Relaxed structures: InGa3As2P2

In InGa3As2P2, a fraction x of the Ga atoms was replaced by Al. Every composition used one cell of 8 atoms with 3 of these sites, and the atoms and the lattice relaxed.

InGa3As2P2 (Pmm2), relaxed in HSE06 (VASP):
{"group": "Pmm2", "cell": {"a": 3.999, "b": 8.039, "c": 5.687}, "sites": [["As", "1c", 0.5, 0, 0.7198], ["As", "1d", 0.5, 0.5, 0.7586], ["Ga", "1b", 0, 0.5, 0.0106], ["Ga", "2h", 0.5, 0.2586, 0.4921], ["In", "1a", 0, 0, 0.0083], ["P", "2g", 0, 0.263, 0.2592]]}

InGa3As2P2 (Pmm2), relaxed in WC (GPAW):
{"group": "Pmm2", "cell": {"a": 4.008, "b": 8.051, "c": 5.677}, "sites": [["As", "1c", 0.5, 0, 0.7214], ["As", "1d", 0.5, 0.5, 0.7582], ["Ga", "1b", 0, 0.5, 0.01], ["Ga", "2h", 0.5, 0.2582, 0.4923], ["In", "1a", 0, 0, 0.0086], ["P", "2g", 0, 0.2619, 0.2586]]}

InGa3As2P2 (Pmm2), relaxed in OFR2 (VASP):
{"group": "Pmm2", "cell": {"a": 3.976, "b": 8.001, "c": 5.642}, "sites": [["As", "1c", 0.5, 0, 0.7172], ["As", "1d", 0.5, 0.5, 0.7597], ["Ga", "1b", 0, 0.5, 0.0114], ["Ga", "2h", 0.5, 0.2596, 0.4922], ["In", "1a", 0, 0, 0.0078], ["P", "2g", 0, 0.2636, 0.2597]]}

InGa3As2P2 (Pmm2), relaxed in SCAN (VASP):
{"group": "Pmm2", "cell": {"a": 3.988, "b": 8.03, "c": 5.664}, "sites": [["As", "1c", 0.5, 0, 0.7197], ["As", "1d", 0.5, 0.5, 0.7587], ["Ga", "1b", 0, 0.5, 0.0098], ["Ga", "2h", 0.5, 0.259, 0.4923], ["In", "1a", 0, 0, 0.0092], ["P", "2g", 0, 0.2639, 0.2589]]}

InAlGa2As2P2 (Pm), relaxed in HSE06 (VASP):
{"group": "Pm", "cell": {"a": 5.678, "b": 3.999, "c": 8.039, "beta": 90.03}, "sites": [["Al", "1b", 0.5089, 0.5, 0.7421], ["As", "1b", 0.2418, 0.5, 0.501], ["As", "1b", 0.2809, 0.5, 0.9997], ["Ga", "1a", 0.9897, 0, 0.4993], ["Ga", "1b", 0.5071, 0.5, 0.259], ["In", "1a", 0.9916, 0, 0.9999], ["P", "1a", 0.7397, 0, 0.7364], ["P", "1a", 0.7403, 0, 0.2627]]}

InAlGa2As2P2 (Pm), relaxed in PBEsol (VASP):
{"group": "Pm", "cell": {"a": 5.653, "b": 3.993, "c": 8.03, "beta": 90.04}, "sites": [["Al", "1b", 0.5095, 0.5, 0.7419], ["As", "1b", 0.2411, 0.5, 0.5005], ["As", "1b", 0.2816, 0.5, 0.0004], ["Ga", "1a", 0.9893, 0, 0.4986], ["Ga", "1b", 0.5074, 0.5, 0.2595], ["In", "1a", 0.9909, 0, 0.0003], ["P", "1a", 0.7394, 0, 0.263], ["P", "1a", 0.7408, 0, 0.7359]]}

InAlGa2As2P2 (Pm), relaxed in r2SCAN (VASP):
{"group": "Pm", "cell": {"a": 5.667, "b": 3.997, "c": 8.04, "beta": 90.04}, "sites": [["Al", "1b", 0.5092, 0.5, 0.7418], ["As", "1b", 0.2415, 0.5, 0.5008], ["As", "1b", 0.2822, 0.5, 0.9998], ["Ga", "1a", 0.9895, 0, 0.4991], ["Ga", "1b", 0.5067, 0.5, 0.2592], ["In", "1a", 0.9914, 0, 0.0002], ["P", "1a", 0.7397, 0, 0.2633], ["P", "1a", 0.7398, 0, 0.7358]]}

InAlGa2As2P2 (Pm), relaxed in WC (GPAW):
{"group": "Pm", "cell": {"a": 5.669, "b": 4.007, "c": 8.052, "beta": 90.04}, "sites": [["Al", "1b", 0.5097, 0.5, 0.7425], ["As", "1b", 0.2426, 0.5, 0.5015], ["As", "1b", 0.2796, 0.5, 0.9993], ["Ga", "1a", 0.9902, 0, 0.4993], ["Ga", "1b", 0.5064, 0.5, 0.2587], ["In", "1a", 0.9912, 0, 0.9998], ["P", "1a", 0.7394, 0, 0.7374], ["P", "1a", 0.7408, 0, 0.2615]]}

InAlGa2As2P2 (Pm), relaxed in OFR2 (VASP):
{"group": "Pm", "cell": {"a": 5.645, "b": 3.983, "c": 8.016, "beta": 90.05}, "sites": [["Al", "1b", 0.5089, 0.5, 0.7418], ["As", "1b", 0.2407, 0.5, 0.5005], ["As", "1b", 0.2826, 0.5, 0.0005], ["Ga", "1a", 0.9892, 0, 0.4987], ["Ga", "1b", 0.5067, 0.5, 0.26], ["In", "1a", 0.9918, 0, 0], ["P", "1a", 0.7395, 0, 0.263], ["P", "1a", 0.7406, 0, 0.7355]]}

InAlGa2As2P2 (Pm), relaxed in SCAN (VASP):
{"group": "Pm", "cell": {"a": 5.659, "b": 3.99, "c": 8.039, "beta": 90.05}, "sites": [["Al", "1b", 0.5091, 0.5, 0.7421], ["As", "1b", 0.2419, 0.5, 0.5011], ["As", "1b", 0.2809, 0.5, 0.9997], ["Ga", "1a", 0.9903, 0, 0.4991], ["Ga", "1b", 0.5064, 0.5, 0.2595], ["In", "1a", 0.9909, 0, 0.9999], ["P", "1a", 0.74, 0, 0.7354], ["P", "1a", 0.7405, 0, 0.2632]]}

InAl2GaAs2P2 (Pmm2), relaxed in HSE06 (VASP):
{"group": "Pmm2", "cell": {"a": 4.0, "b": 8.044, "c": 5.669}, "sites": [["Al", "2h", 0.5, 0.2583, 0.4921], ["As", "1c", 0.5, 0, 0.7184], ["As", "1d", 0.5, 0.5, 0.7575], ["Ga", "1b", 0, 0.5, 0.0101], ["In", "1a", 0, 0, 0.0086], ["P", "2g", 0, 0.2632, 0.2607]]}

InAl2GaAs2P2 (Pmm2), relaxed in PBEsol (VASP):
{"group": "Pmm2", "cell": {"a": 4.0, "b": 8.043, "c": 5.649}, "sites": [["Al", "2h", 0.5, 0.2587, 0.4917], ["As", "1c", 0.5, 0, 0.7181], ["As", "1d", 0.5, 0.5, 0.7587], ["Ga", "1b", 0, 0.5, 0.0104], ["In", "1a", 0, 0, 0.0092], ["P", "2g", 0, 0.2637, 0.2601]]}

InAl2GaAs2P2 (Pmm2), relaxed in r2SCAN (VASP):
{"group": "Pmm2", "cell": {"a": 4.002, "b": 8.052, "c": 5.661}, "sites": [["Al", "2h", 0.5, 0.2585, 0.4921], ["As", "1c", 0.5, 0, 0.7172], ["As", "1d", 0.5, 0.5, 0.7578], ["Ga", "1b", 0, 0.5, 0.0102], ["In", "1a", 0, 0, 0.0087], ["P", "2g", 0, 0.2638, 0.261]]}

InAl2GaAs2P2 (Pmm2), relaxed in WC (GPAW):
{"group": "Pmm2", "cell": {"a": 4.006, "b": 8.056, "c": 5.657}, "sites": [["Al", "2h", 0.5, 0.2579, 0.4917], ["As", "1c", 0.5, 0, 0.7194], ["As", "1d", 0.5, 0.5, 0.7564], ["Ga", "1b", 0, 0.5, 0.0095], ["In", "1a", 0, 0, 0.0091], ["P", "2g", 0, 0.2622, 0.2611]]}

InAl2GaAs2P2 (Pmm2), relaxed in OFR2 (VASP):
{"group": "Pmm2", "cell": {"a": 3.989, "b": 8.029, "c": 5.643}, "sites": [["Al", "2h", 0.5, 0.2586, 0.4922], ["As", "1c", 0.5, 0, 0.7175], ["As", "1d", 0.5, 0.5, 0.7588], ["Ga", "1b", 0, 0.5, 0.0103], ["In", "1a", 0, 0, 0.0086], ["P", "2g", 0, 0.2639, 0.2602]]}

InAl3As2P2 (Pmm2), relaxed in HSE06 (VASP):
{"group": "Pmm2", "cell": {"a": 4.002, "b": 8.035, "c": 5.677}, "sites": [["Al", "1b", 0, 0.5, 0.0101], ["Al", "2h", 0.5, 0.2585, 0.4921], ["As", "1c", 0.5, 0, 0.7185], ["As", "1d", 0.5, 0.5, 0.7584], ["In", "1a", 0, 0, 0.0081], ["P", "2g", 0, 0.2635, 0.2604]]}

InAl3As2P2 (Pmm2), relaxed in PBEsol (VASP):
{"group": "Pmm2", "cell": {"a": 4.004, "b": 8.037, "c": 5.665}, "sites": [["Al", "1b", 0, 0.5, 0.0102], ["Al", "2h", 0.5, 0.2584, 0.4917], ["As", "1c", 0.5, 0, 0.7188], ["As", "1d", 0.5, 0.5, 0.7583], ["In", "1a", 0, 0, 0.0086], ["P", "2g", 0, 0.2631, 0.2604]]}

InAl3As2P2 (Pmm2), relaxed in r2SCAN (VASP):
{"group": "Pmm2", "cell": {"a": 4.004, "b": 8.043, "c": 5.674}, "sites": [["Al", "1b", 0, 0.5, 0.01], ["Al", "2h", 0.5, 0.2585, 0.4921], ["As", "1c", 0.5, 0, 0.7176], ["As", "1d", 0.5, 0.5, 0.7585], ["In", "1a", 0, 0, 0.0083], ["P", "2g", 0, 0.2638, 0.2607]]}

InAl3As2P2 (Pmm2), relaxed in WC (GPAW):
{"group": "Pmm2", "cell": {"a": 4.005, "b": 8.037, "c": 5.665}, "sites": [["Al", "1b", 0, 0.5, 0.0101], ["Al", "2h", 0.5, 0.2583, 0.4917], ["As", "1c", 0.5, 0, 0.7193], ["As", "1d", 0.5, 0.5, 0.7583], ["In", "1a", 0, 0, 0.0085], ["P", "2g", 0, 0.263, 0.2603]]}

InAl3As2P2 (Pmm2), relaxed in OFR2 (VASP):
{"group": "Pmm2", "cell": {"a": 3.993, "b": 8.023, "c": 5.66}, "sites": [["Al", "1b", 0, 0.5, 0.0098], ["Al", "2h", 0.5, 0.2583, 0.4922], ["As", "1c", 0.5, 0, 0.7184], ["As", "1d", 0.5, 0.5, 0.7583], ["In", "1a", 0, 0, 0.0083], ["P", "2g", 0, 0.2635, 0.2604]]}

InAl3As2P2 (Pmm2), relaxed in SCAN (VASP):
{"group": "Pmm2", "cell": {"a": 3.995, "b": 8.034, "c": 5.666}, "sites": [["Al", "1b", 0, 0.5, 0.0095], ["Al", "2h", 0.5, 0.2584, 0.4922], ["As", "1c", 0.5, 0, 0.7187], ["As", "1d", 0.5, 0.5, 0.7581], ["In", "1a", 0, 0, 0.0088], ["P", "2g", 0, 0.2641, 0.2602]]}
